Computed properties of VNiSb (P63/mmc)

This crystal was built from VNiAs (Pnma) by replacing As by Sb.

How was it computed?
Structure relaxed by PBEsol in our DFT code. Also run on that structure: the hybrid HSE06 (our DFT code). Relaxed separately: the machine-learned potential SevenNet-0.

Computing times, on virtual CPUs of a shared AMD EPYC server
Method | k-points | One run
PBEsol (our DFT code) | 5×9×5 | 2 min on 1 CPU
rMS-RPBEl (VASP) | 5×9×5 | not given
r2SCAN (our DFT code) | 5×9×5 | 97 s on 2 CPUs
HSE06 (our DFT code) | 5×9×5 | 1.9 min on 16 CPUs
HISS (our DFT code) | 5×9×5 | 2.2 min on 16 CPUs
SevenNet-0 | n/a | under 1 s on 1 CPU
PBEsol+DMFT (w2dynamics) | 10×10×6 | not given
One run is the wall time to compute the 12-atom cell from scratch, at fixed geometry with those k-points, plus any analysis of its bands, orbitals and charges, which differs between methods. DMFT's k-points and times are for primitive cells, which can have fewer atoms, and one run covers its bands and all the iterations of its loop.

The cell's proportions changed by 35% as it relaxed. HSE06 tends to make a metal's bands too wide and its moments too large, so a GGA is often nearer to measurement. Bulk VNiSb was computed with parallel spins. At its relaxed geometry under PBEsol, the lower of two antiparallel starts ends within 15 meV per magnetic atom, so the true order is left open.

Where are the atoms?
The crystal is hexagonal (P63/mmc). Its 12-atom cell in extended XYZ format, in Å:
12
Lattice="5.3921 0 0 0 0 -4.3143 0 7.4735 0" pbc="T T T"
V 2.696 5.605 -1.079
V 2.696 1.868 -3.236
V 5.392 1.868 -3.236
V 0 5.605 -1.079
Ni 4.044 0.623 -1.079
Ni 1.348 6.851 -3.236
Ni 4.044 4.36 -3.236
Ni 1.348 3.114 -1.079
Sb 4.044 3.114 -1.079
Sb 1.348 4.36 -3.236
Sb 4.044 6.851 -3.236
Sb 1.348 0.623 -1.079

What does the calculation predict?
Formation energy (eV/atom): PBEsol gives −0.129, SevenNet-0 gives −0.028
Spin moment per atom (μB): PBEsol gives 0.36, HSE06 gives 0.61
Volume per atom (Å³): PBEsol gives 14.49, SevenNet-0 gives 14.84
Bulk modulus (GPa): PBEsol gives 165, SevenNet-0 gives 126

It has no band gap in PBEsol, and the states at the Fermi level are mainly V d and Ni d. It has none in HSE06 or HISS either. The hybrid HISS in our DFT code disagrees on the spin moment per atom, giving 0.97 μB. Dynamical mean-field theory (PBEsol+DMFT in w2dynamics; U = 8.5 eV and J = 0.93 eV on Ni d; U = 4.9 eV and J = 0.64 eV on V d; a static U of 2 eV on Sb p) describes the paramagnet at 600 K. Such results depend on U and J, and some true Mott insulators stay metals. The paramagnet is a metal whose quasiparticles are damped, so its mass enhancement is rough. It has a mass enhancement of 2.2 and unscreened d moments of up to 1.2 μB.

What is known of its stability?
At 0 K, PBEsol finds no imaginary vibration at the zone centre.